Orthorhombic Sc2HfIr3 from first principles

The starting structure is a calculated one from the Alexandria database (agm005721474).

How was it computed?
The geometry is from r2SCAN (500 eV cutoff) under symmetry constraints. Values from the hybrid HSE06, PBEsol and the machine-learned potential PET-OMAD-S follow a separate relaxation.

Computing times, on virtual CPUs of a shared AMD EPYC server
Method | k-points | One run
r2SCAN | 10×10×12 | 1.8 min on 1 CPU
PBEsol | 10×10×12 | 80 s on 1 CPU
r2SCAN+SOC | 10×10×12 | 3.1 min on 6 CPUs
HSE06 | 8×8×10 | 2.2 min on 8 CPUs
PET-OMAD-S | n/a | under 1 s on 1 CPU
One run is the wall time to compute the 6-atom cell from scratch, at fixed geometry with those k-points, plus any analysis of its bands, orbitals and charges, which differs between methods.

HSE06 tends to make a metal's bands too wide and its moments too large, so a GGA is often nearer to measurement. The density of states is a broadened average over interpolated bands, and can be 20% or more from the value at the Fermi level itself.

Where are the atoms?
{"space_group": "Cmmm (No. 65)", "abc_angstrom": [4.436, 13.3, 3.436], "angles": [90, 90, 90], "sites": [["Sc", "4i", 0, 0.3315, 0], ["Hf", "2a", 0, 0, 0], ["Ir", "2c", 0, 0.5, 0.5], ["Ir", "4j", 0, 0.1645, 0.5]]}

What is known of its stability?
At 0 K, r2SCAN finds no imaginary vibration at the zone centre.

What does the calculation predict?
Property | r2SCAN | HSE06 | PBEsol | PET-OMAD-S
Formation energy (eV/atom) | −1.095 | −1.177 | −0.969 | −0.987
Volume per atom (Å³) | 16.90 | 16.86 | 16.55 | 16.57
Bulk modulus (GPa) | n/a | 196 | 194 | 177
Density of states at E_F (states/eV per atom) | 0.31 | 0.21 | 0.36 | n/a
Shear modulus (GPa) | n/a | 101 | 84 | 64
Debye temperature from elasticity (K) | n/a | 349 | 318 | 279
Highest phonon at Γ (cm⁻¹) | 288 | 296 | 288 | 277

It has no band gap in r2SCAN, and the states at the Fermi level are mainly Ir d and Sc d. It has none in HSE06 either.